Crystal record: BaGeP2S8 (C2/m)

BaGeP2S8 was built from BaGeP2O8 (C2/m) by replacing O by S.

How was it computed?
PBEsol: plane-wave DFT (our DFT code), gave the structure
MACE-MPA-0: machine-learned potential, relaxed for itself
TM: meta-GGA DFT (VASP), relaxed for itself

Computing times, on virtual CPUs of a shared AMD EPYC server
Method | k-points | One run
PBEsol (our DFT code) | 6×6×4 | 57 s on 1 CPU
TM (VASP) | 6×6×4 | not given
r2SCAN (our DFT code) | 6×6×4 | 46 s on 1 CPU
HISS+SOC (our DFT code) | 6×6×4 | 3.2 min on 16 CPUs
HSE06 (our DFT code) | 6×6×4 | 67 s on 6 CPUs
MACE-MPA-0 | n/a | under 1 s on 1 CPU
One run is the wall time to compute the 12-atom cell from scratch, at fixed geometry with those k-points, plus any analysis of its bands, orbitals and charges, which differs between methods.

A machine-learned potential finds that this structure, once disturbed, distorts and gains at least 53 meV per atom. The formation energy's elemental references include orthorhombic P and the S8 molecule. TM is Tao and Mo's meta-GGA, which comes from an expansion of the density matrix. The density of states is a broadened average over interpolated bands, and can be 20% or more from the value at the Fermi level itself.

Where are the atoms?
The crystal is monoclinic (C2/m). Its primitive cell in extended XYZ format, in Å:
12
Lattice="4.808 -3.2167 -0.228 4.808 3.2167 -0.228 -1.2389 0 8.8995" pbc="T T T"
S 1.793 0 4.307
S 6.584 0 4.136
S 1.98 0 7.85
S 6.397 0 0.594
S 4.166 -1.595 2.393
S 4.211 1.595 6.05
S 4.211 -1.595 6.05
S 4.166 1.595 2.393
P 2.866 0 6.047
P 5.511 0 2.396
Ge -0.619 0 4.45
Ba 0 0 0

What does the calculation predict?
Property | PBEsol | MACE-MPA-0 | TM
Formation energy (eV/atom) | −0.528 | −0.470 | −0.588
Volume per atom (Å³) | 22.79 | 24.51 | 22.77
Density of states within 0.4 eV of E_F (states/eV per atom) | 0.17 | n/a | 0.14
Highest phonon at Γ (cm⁻¹) | 587 | 504 | n/a

It has no band gap in PBEsol, and the states at the Fermi level are mainly S p. Local-orbital vdW-DF-cx in the program SIESTA has no result, as it relaxes the crystal to another structure.

What is known of its stability?
At 0 K, PBEsol finds it unstable, with imaginary vibration at the zone centre (down to 45i cm⁻¹).